Crystal record: Mg2HfRh4In (P4/mmm)

This crystal was modelled from Mg2TiRh4In (P4/mmm) by replacing Ti by Hf.

We optimised the atoms and lattice with plane-wave r2SCAN in our DFT code, keeping the symmetry. For comparison we relaxed it with PBEsol (our DFT code) and the machine-learned potential PET-OMat-S.

Computing times, on virtual CPUs of a shared AMD EPYC server
Method | k-points | One run
r2SCAN (our DFT code) | 8×8×6 | 67 s on 1 CPU
PBEsol (our DFT code) | 8×8×6 | 41 s on 1 CPU
SCAN+rVV10 (VASP) | 8×8×6 | not given
LAK (VASP) | 8×8×6 | not given
HSE06 (our DFT code) | 7×7×5 | 56 s on 6 CPUs
PET-OMat-S | n/a | under 1 s on 1 CPU
One run is the wall time to compute the 8-atom cell from scratch, at fixed geometry with those k-points, plus any analysis of its bands, orbitals and charges, which differs between methods.

The resistivity is only the part that phonons cause in a perfect, ordered crystal, by the Boltzmann equation with harmonic phonons and no thermal expansion. In tests, half of 74 compounds measured 1.1 to 2 times r2SCAN's value, or 1.2 to 2.1 times PBEsol's, in part from their defects. A quarter measured more, carbides often several times as much, and a few about a third less than was computed. Spin-orbit coupling is left out, and can matter with Hf: in tests with Ta, W, Re, Ir and Pt, leaving it out put the resistivity 4 to 36% low. The mean over directions is the inverse of the mean conductivity, and is near a polycrystal's value.

data_Mg2HfRh4In
_symmetry_space_group_name_H-M 'P4/mmm'
_symmetry_Int_Tables_number 123
_cell_length_a 4.444
_cell_length_b 4.444
_cell_length_c 6.351
_cell_angle_alpha 90
_cell_angle_beta 90
_cell_angle_gamma 90
loop_
_atom_site_label
_atom_site_fract_x
_atom_site_fract_y
_atom_site_fract_z
Mg1 0 0 0
Mg2 0.5 0.5 0.5
Hf1 0 0 0.5
Rh1 0 0.5 0.2527
In1 0.5 0.5 0

Property | r2SCAN | PBEsol | PET-OMat-S
Formation energy (eV/atom) | −0.786 | −0.703 | −0.714
Volume per atom (Å³) | 15.68 | 15.48 | 16.07
Resistivity from phonons at 300 K (mean over directions), in μΩ cm | 5.54 | 5.97 | n/a
Bulk modulus (GPa) | n/a | 164 | 144

It has no band gap in r2SCAN. It has none in HSE06 either.

At 0 K, r2SCAN finds no imaginary vibration in a supercell of 144 atoms.